Relaxed structures: TiBi4

Films of TiBi4 with (001) faces were cut to different thicknesses. Each has the bulk's composition, and bare surfaces. Indices refer to the conventional cell of the ordered crystal (C2/c). The in-plane lattice was held at the bulk's, and all atoms relaxed.

The (001) surface of TiBi4 (C2/c), 4.5 Å film, relaxed in r2SCAN:
10
Lattice="8.2312 0.0611 0 -2.8907 7.7072 0 0 0 16.1431" pbc="T T F"
Bi 2.543 5.06 6.337
Bi 4.378 2.375 6.893
Bi -0.503 7.274 7.118
Ti 1.604 2.373 7.153
Bi 7.4 0.925 7.931
Bi 5.024 5.236 8.212
Ti 2.589 3.727 8.99
Bi 1.806 6.533 9.025
Bi -0.184 3.725 9.25
Bi 1.65 1.039 9.806

The (001) surface of TiBi4 (C2/c), 4.5 Å film, relaxed in PBEsol:
10
Lattice="8.122 0.0223 0 -2.8878 7.5913 0 0 0 16.1431" pbc="T T F"
Bi 2.465 5.022 6.4
Bi 4.31 2.275 6.925
Bi -0.518 7.083 7.07
Ti 1.544 2.323 7.173
Bi 7.238 0.825 7.901
Bi 4.994 5.175 8.242
Ti 2.566 3.655 8.97
Bi 1.74 6.486 9.073
Bi -0.2 3.703 9.218
Bi 1.644 0.956 9.743

The (001) surface of TiBi4 (C2/c), 6.8 Å film, relaxed in r2SCAN:
15
Lattice="8.2312 0.0611 0 -2.8907 7.7072 0 0 0 18.3959" pbc="T T F"
Bi 1.799 3.048 6.253
Bi 4.188 5.022 6.806
Bi 7.122 0.634 7.004
Bi -1.316 6.761 7.127
Bi 3.675 1.312 7.869
Bi -0.08 3.778 8.478
Ti 0.875 1.116 9.156
Ti 2.769 3.711 9.198
Ti 4.513 6.408 9.24
Bi 1.685 6.347 9.918
Bi 5.333 3.723 10.527
Bi -1.542 6.432 11.269
Bi 7.2 0.747 11.392
Bi 2.052 1.916 11.589
Bi 3.04 4.853 12.143

The (001) surface of TiBi4 (C2/c), 6.8 Å film, relaxed in PBEsol:
15
Lattice="8.122 0.0223 0 -2.8878 7.5913 0 0 0 18.3959" pbc="T T F"
Bi 1.534 2.566 6.323
Bi 4.017 4.889 6.814
Bi 6.924 0.593 7.042
Bi -1.377 6.503 7.196
Bi 3.734 1.309 7.944
Bi -0.141 3.749 8.535
Ti 0.875 1.071 9.138
Ti 2.715 3.636 9.198
Ti 4.451 6.272 9.258
Bi 1.587 6.262 9.861
Bi 5.253 3.517 10.452
Bi -1.427 6.43 11.2
Bi 7.063 0.796 11.354
Bi 2.011 1.972 11.581
Bi 3.291 5.121 12.073

The (001) surface of TiBi4 (C2/c), 9.0 Å film, relaxed in r2SCAN:
20
Lattice="8.2312 0.0611 0 -2.8907 7.7072 0 0 0 20.6487" pbc="T T F"
Bi 2.169 0.664 6.096
Bi 1.899 5.69 6.637
Bi 3.885 3.209 6.683
Ti 0.964 2.977 7.164
Bi 6.864 1.548 7.761
Bi 4.439 6.064 8.494
Bi -0.428 4.759 8.792
Bi 1.655 1.022 9.113
Ti 2.418 3.962 9.29
Bi 4.793 2.461 10.039
Bi 1.497 6.688 10.609
Ti 3.872 5.188 11.359
Bi 7.526 0.421 11.535
Bi -1.513 4.329 11.856
Bi 1.851 3.086 12.155
Bi -0.573 7.601 12.887
Ti 5.326 6.172 13.485
Bi 4.391 3.46 14.012
Bi 2.405 5.941 13.966
Bi 7.012 0.778 14.553

The (001) surface of TiBi4 (C2/c), 9.0 Å film, relaxed in PBEsol:
20
Lattice="8.122 0.0223 0 -2.8878 7.5913 0 0 0 20.6487" pbc="T T F"
Bi 2.108 0.259 6.357
Bi 3.908 3.014 6.818
Bi 1.736 5.602 6.784
Ti 1.093 2.741 7.187
Bi 6.725 1.408 7.68
Bi 4.426 5.856 8.524
Bi -0.552 4.446 8.711
Bi 1.732 0.959 9.339
Ti 2.336 3.873 9.289
Bi 4.786 2.449 10.131
Bi 1.379 6.519 10.518
Bi 7.321 0.417 11.31
Ti 3.828 5.094 11.359
Bi -1.405 4.499 11.938
Bi 1.739 3.111 12.124
Bi -0.56 7.559 12.969
Ti 5.072 6.226 13.461
Bi 2.257 5.954 13.831
Bi 4.428 3.365 13.864
Bi 6.944 1.117 14.292
